Ta2Nb2W4B3C (Cm)

This crystal was modelled from TaNbW2C2 (Pm; itself made from Ta2C by substitution) by replacing 75% of the C by B in an ordered pattern.

How was it computed?
The DFT code relaxed the cell in r2SCAN, with the DFT code's soft PAW datasets, plane waves to 500 eV, Gaussian smearing of 0.1 eV. A copy was also relaxed with the hybrid HSE06 and PBEsol.

Computing times, on virtual CPUs of a shared AMD EPYC server
Method | k-points | One run
r2SCAN | 7×7×7 | 2.6 min on 1 CPU
PBEsol | 7×7×7 | 1.7 min on 1 CPU
r2SCAN+D3(BJ)-ATM | 7×7×7 | 2 min on 1 CPU
HSE06 | 7×7×7 | 96 s on 8 CPUs
One run is the wall time to compute the 12-atom cell from scratch, at fixed geometry with those k-points, plus any analysis of its bands, orbitals and charges, which differs between methods.

The formation energy's elemental references include diamond-cubic C. HSE06 tends to make a metal's bands too wide and its moments too large, so a GGA is often nearer to measurement. The density of states is a broadened average over interpolated bands, and can be 20% or more from the value at the Fermi level itself.

What does the calculation predict?
Formation energy (eV/atom): r2SCAN gives −0.332, HSE06 gives −0.365, PBEsol gives −0.316
Volume per atom (Å³): r2SCAN gives 13.57, HSE06 gives 13.45, PBEsol gives 13.37
Bulk modulus (GPa): PBEsol gives 263
Density of states within 0.4 eV of E_F (states/eV per atom): r2SCAN gives 0.37, HSE06 gives 0.30, PBEsol gives 0.41
Shear modulus (GPa): PBEsol gives 123
Debye temperature from elasticity (K): PBEsol gives 419

It has no band gap in r2SCAN, and the states at the Fermi level are mainly W d and Nb d. It has none in HSE06 either.

What is known of its stability?
At 0 K, r2SCAN finds no imaginary vibration at the zone centre.

Where are the atoms?
Monoclinic, Cm (No. 8), with a = 9.759 Å, b = 6.232 Å, c = 7.184 Å, β = 131.8°
B 2a (0.250, 0, 0.000), 4b (0.000, 0.250, 0.500)
C 2a (0.749, 0, 0.999)
Nb 2a (0.550, 0, 0.326), 2a (0.045, 0, 0.322)
Ta 2a (0.950, 0, 0.674), 2a (0.454, 0, 0.677)
W 4b (0.213, 0.252, 0.171), 4b (0.288, 0.252, 0.829)